Relaxed structures: Hg2GeSiP4

In Hg2GeSiP4, one P atom in 20 was replaced by C or Te. All runs used one cell of 40 atoms, in which the atoms and the lattice relaxed.

C substituting for P in Hg2GeSiP4 (I-4), 1 in 20, relaxed in r2SCAN:
40
Lattice="2.8005 8.4807 5.3138 -8.4869 2.8267 5.359 -2.842 -8.4839 5.3406" pbc="T T T"
Hg -2.785 -0.036 2.736
Si 0.033 2.811 2.681
P -4.53 1.44 3.895
P -1.147 -1.452 4.049
P -1.219 4.185 3.956
Ge -5.667 -0.008 5.321
Hg -2.856 2.761 5.272
Ge -0.034 5.668 5.311
Hg -2.798 -2.855 5.382
P -4.219 -6.862 6.72
P -4.241 -1.231 6.706
P -7.119 1.194 6.713
P -1.469 1.155 6.681
P -4.202 4.405 6.679
P 1.405 4.443 6.689
P -1.498 6.914 6.66
Hg -5.725 -2.836 8.033
Si -8.492 -0.012 8.046
Si -2.868 -0.007 8.021
Hg -5.661 2.824 8.024
Hg -0.067 2.817 7.991
Si -2.843 5.663 7.975
P -1.631 -1.421 9.249
P -4.091 7.06 9.243
P -9.72 -4.326 9.272
P -1.649 4.289 9.309
P -7.269 -1.357 9.38
P -4.093 1.339 9.359
P -7.289 4.226 9.37
Hg -0.062 0.002 10.642
Hg -5.665 5.687 10.639
Ge -8.514 -2.869 10.661
Ge -2.88 2.834 10.664
Hg -5.891 0.231 10.9
Ge -8.336 2.708 10.87
C -7.071 1.793 12.048
P -4.37 3.996 12.032
P -9.874 -1.63 12.107
Si -5.881 2.691 13.149
Hg -8.3 0.235 13.157

C substituting for P in Hg2GeSiP4 (I-4), 1 in 20, relaxed in PBEsol:
40
Lattice="2.7807 8.4154 5.3169 -8.4245 2.8052 5.3605 -2.8202 -8.4186 5.3429" pbc="T T T"
Hg -2.763 -0.03 2.733
Si 0.037 2.79 2.683
P -4.478 1.432 3.894
P -1.158 -1.44 4.05
P -1.228 4.154 3.955
Ge -5.624 -0.008 5.322
Hg -2.833 2.743 5.276
Ge -0.033 5.628 5.312
Hg -2.775 -2.834 5.386
P -4.185 -6.824 6.722
P -4.207 -1.241 6.711
P -7.066 1.204 6.716
P -1.461 1.163 6.681
P -4.168 4.352 6.686
P 1.393 4.391 6.692
P -1.487 6.887 6.664
Hg -5.683 -2.811 8.034
Si -8.43 -0.012 8.049
Si -2.848 -0.006 8.028
Hg -5.617 2.799 8.03
Hg -0.066 2.793 7.995
Si -2.82 5.622 7.98
P -1.594 -1.415 9.246
P -4.081 7.008 9.245
P -9.661 -4.296 9.274
P -1.616 4.258 9.314
P -7.193 -1.34 9.387
P -4.085 1.323 9.372
P -7.221 4.19 9.375
Hg -0.062 -0.001 10.645
Hg -5.625 5.644 10.645
Ge -8.447 -2.847 10.664
Ge -2.86 2.815 10.67
Hg -5.849 0.226 10.909
Ge -8.278 2.683 10.874
P -4.34 3.984 12.043
P -9.792 -1.596 12.114
C -7.021 1.757 12.052
Hg -8.237 0.227 13.157
Si -5.837 2.665 13.153

C substituting for P in Hg2GeSiP4 (I-4), 1 in 20, relaxed in HSE06:
40
Lattice="2.806 8.4788 5.3174 -8.4784 2.827 5.3478 -2.8374 -8.474 5.3262" pbc="T T T"
Hg -2.783 -0.034 2.735
Si 0.036 2.81 2.68
P -4.521 1.446 3.891
P -1.143 -1.446 4.049
P -1.212 4.187 3.954
Ge -5.658 -0.007 5.309
Hg -2.85 2.771 5.269
Ge -0.028 5.665 5.309
Hg -2.798 -2.853 5.37
P -4.212 -6.849 6.707
P -4.233 -1.226 6.696
P -7.107 1.198 6.698
P -1.461 1.158 6.673
P -4.194 4.408 6.675
P 1.412 4.447 6.692
P -1.485 6.918 6.658
Hg -5.719 -2.834 8.012
Si -8.486 -0.004 8.03
Si -2.863 -0.006 8.008
Hg -5.654 2.821 8.013
Hg -0.058 2.812 7.983
Si -2.838 5.667 7.968
P -9.704 -4.319 9.249
P -1.618 -1.408 9.241
P -4.078 7.064 9.24
P -4.081 1.347 9.35
P -1.636 4.293 9.295
P -7.255 -1.349 9.362
P -7.277 4.229 9.356
Ge -8.502 -2.859 10.638
Hg -0.053 0.014 10.634
Hg -5.664 5.688 10.623
Ge -2.867 2.837 10.652
Hg -5.881 0.237 10.881
Ge -8.32 2.707 10.853
C -7.057 1.792 12.031
P -4.358 4.002 12.014
P -9.858 -1.617 12.084
Hg -8.283 0.24 13.141
Si -5.865 2.691 13.126

Te substituting for P in Hg2GeSiP4 (I-4), 1 in 20, relaxed in r2SCAN:
40
Lattice="2.8981 8.6008 5.4495 -8.5942 2.8617 5.4049 -2.8582 -8.5961 5.4211" pbc="T T T"
Hg -2.912 0.043 2.646
Si -0.024 2.886 2.699
P -1.283 -1.469 3.957
P -4.436 1.495 4.1
P -1.203 4.278 4.052
Ge -0.145 0.099 5.277
Hg -2.888 -2.845 5.383
Ge -5.718 0.017 5.436
Hg -8.581 2.86 5.408
Hg -2.837 2.935 5.484
Ge 0.037 5.723 5.456
P -4.249 -6.947 6.795
P -1.52 -4.492 6.786
P -4.222 -1.192 6.803
P -7.199 1.229 6.807
P -1.455 1.272 6.831
P -4.265 4.542 6.843
P 1.517 4.512 6.832
P -1.432 6.92 6.849
Hg -5.653 -2.858 8.096
Si -8.6 0.009 8.099
Si -2.821 0.01 8.118
Hg -5.731 2.86 8.132
Hg 0.065 2.868 8.16
Si -2.85 5.722 8.159
P -7.402 -1.421 9.397
P -4.04 1.407 9.432
P -7.378 4.375 9.408
P -9.782 -4.307 9.492
P -1.621 -1.365 9.5
P -1.616 4.331 9.46
P -4.027 7.089 9.53
Hg -5.52 -0.272 10.585
Ge -8.582 -2.835 10.868
Ge -2.819 2.863 10.86
Hg -5.73 5.673 10.896
Te -7.071 1.602 12.237
P -4.245 4.124 12.261
Si -5.524 2.981 13.726
Hg -8.75 -0.259 13.808

Te substituting for P in Hg2GeSiP4 (I-4), 1 in 20, relaxed in PBEsol:
40
Lattice="2.8747 8.5352 5.4525 -8.5264 2.8388 5.4104 -2.8374 -8.5307 5.4257" pbc="T T T"
Hg -2.886 0.038 2.653
Si -0.023 2.863 2.703
P -1.293 -1.462 3.963
P -4.383 1.477 4.1
P -1.215 4.244 4.055
Ge -0.146 0.102 5.279
Hg -2.87 -2.824 5.391
Ge -5.676 0.014 5.441
Hg -8.512 2.836 5.413
Hg -2.817 2.907 5.483
Ge 0.037 5.678 5.458
P -4.215 -6.917 6.802
P -1.513 -4.44 6.791
P -4.191 -1.205 6.811
P -7.142 1.24 6.815
P -1.443 1.282 6.84
P -4.232 4.483 6.849
P 1.505 4.457 6.836
P -1.421 6.884 6.855
Hg -5.615 -2.834 8.113
Si -8.532 0.007 8.106
Si -2.801 0.008 8.126
Hg -5.685 2.837 8.141
Hg 0.065 2.847 8.164
Si -2.827 5.674 8.164
P -7.328 -1.415 9.405
P -4.028 1.398 9.438
P -7.294 4.343 9.418
P -9.732 -4.276 9.499
P -1.592 -1.353 9.508
P -1.583 4.295 9.466
P -4.015 7.032 9.534
Hg -5.484 -0.259 10.609
Ge -8.518 -2.818 10.879
Ge -2.797 2.838 10.869
Hg -5.68 5.637 10.897
Te -7.019 1.574 12.246
P -4.214 4.112 12.267
Si -5.48 2.962 13.736
Hg -8.677 -0.244 13.8

Te substituting for P in Hg2GeSiP4 (I-4), 1 in 20, relaxed in HSE06:
40
Lattice="2.9013 8.5908 5.451 -8.5803 2.8542 5.4006 -2.8568 -8.5842 5.4171" pbc="T T T"
Hg -2.905 0.038 2.645
Si -0.02 2.881 2.7
P -1.283 -1.469 3.957
P -4.425 1.488 4.099
P -1.198 4.275 4.051
Ge -0.146 0.097 5.275
Hg -2.885 -2.847 5.378
Ge -5.71 0.012 5.431
Hg -8.567 2.852 5.404
Hg -2.828 2.927 5.478
Ge 0.043 5.716 5.453
P -4.244 -6.937 6.79
P -1.513 -4.486 6.783
P -4.214 -1.194 6.799
P -7.186 1.224 6.802
P -1.45 1.269 6.83
P -4.254 4.532 6.839
P 1.519 4.507 6.833
P -1.425 6.911 6.846
Hg -5.65 -2.854 8.092
Si -8.587 0.004 8.094
Si -2.818 0.008 8.116
Hg -5.721 2.854 8.127
Hg 0.071 2.862 8.157
Si -2.841 5.712 8.155
P -7.387 -1.42 9.397
P -4.034 1.403 9.431
P -7.364 4.366 9.408
P -9.767 -4.305 9.487
P -1.615 -1.362 9.497
P -1.608 4.323 9.458
P -4.017 7.08 9.525
Hg -5.521 -0.259 10.599
Ge -8.566 -2.836 10.86
Ge -2.811 2.857 10.857
Hg -5.714 5.67 10.889
Te -7.056 1.613 12.234
P -4.235 4.117 12.258
Si -5.505 2.976 13.724
Hg -8.724 -0.244 13.777
